Relaxed structures: Ga2AlAs3

One point defect at a time was put into strained Ga2AlAs3: As vacancy (next to 4 Ga); Cu interstitial. The perfect cell has 30 atoms. Its lattice was held, and the atoms relaxed.

Ga2AlAs3 (I-4m2), under +1% of biaxial strain in the (001) plane, relaxed in PBE (GPAW):
{"group": "I-4m2", "cell": {"a": 4.107, "c": 17.108}, "sites": [["Al", "2a", 0, 0, 0], ["As", "2c", 0, 0.5, 0.25], ["As", "4f", 0, 0.5, 0.5823], ["Ga", "4e", 0, 0, 0.3336]]}

A neutral As vacancy (next to 4 Ga) in Ga2AlAs3 (I-4m2), under +1% of biaxial strain in the (001) plane, 30-atom cell, relaxed in PBE (GPAW):
29
Lattice="-8.2142 4.1071 0 -4.1071 -8.2142 0 6.1607 2.0536 8.5541" pbc="T T T"
Al -8.109 -0.033 0.042
As -4.017 -6.121 1.386
As -8.164 2.067 1.399
As -4.125 2.088 1.384
As -8.094 -2.092 1.475
As -4.144 -2.035 1.455
Ga -2.013 1.823 2.653
Ga -1.954 -6.094 2.843
Ga -2.026 -2.081 2.791
Ga -6.145 1.997 2.879
Ga -6.075 -2.472 3.158
As -6.157 -0.092 4.242
As 2.055 0.014 4.243
As -2.113 -4.074 4.296
As -2.043 -0.015 4.295
Ga -4.485 -4.003 5.372
Ga -0.001 -4.048 5.653
Ga -4.152 0.024 5.704
Ga 0.014 0.053 5.747
Ga -4.351 4.146 5.917
As -0.016 2.174 7.049
As -4.101 -2.063 7.072
As 0.013 -2.031 7.138
As -4.034 2.043 7.183
As 4.119 2.14 7.176
Al -6.097 -2.045 8.534
Al -2.067 -2.003 8.52
Al 1.994 2.05 8.54
Al 2.066 -1.982 8.552

A neutral Cu interstitial in Ga2AlAs3 (I-4m2), under +1% of biaxial strain in the (001) plane, 30-atom cell, relaxed in PBE (GPAW):
{"group": "I-4", "cell": {"a": 9.184, "c": 17.108}, "sites": [["Al", "2c", 0, 0.5, 0.25], ["Al", "8g", 0.0995, 0.7999, 0.7497], ["As", "2a", 0, 0, 0], ["As", "4e", 0, 0, 0.3325], ["As", "8g", 0.0988, 0.2987, 0.5007], ["As", "8g", 0.1023, 0.2949, 0.8343], ["As", "8g", 0.1035, 0.3015, 0.1687], ["Cu", "2d", 0, 0.5, 0.75], ["Ga", "4f", 0, 0.5, 0.5825], ["Ga", "8g", 0.0917, 0.7946, 0.0815], ["Ga", "8g", 0.0993, 0.8007, 0.4161]]}
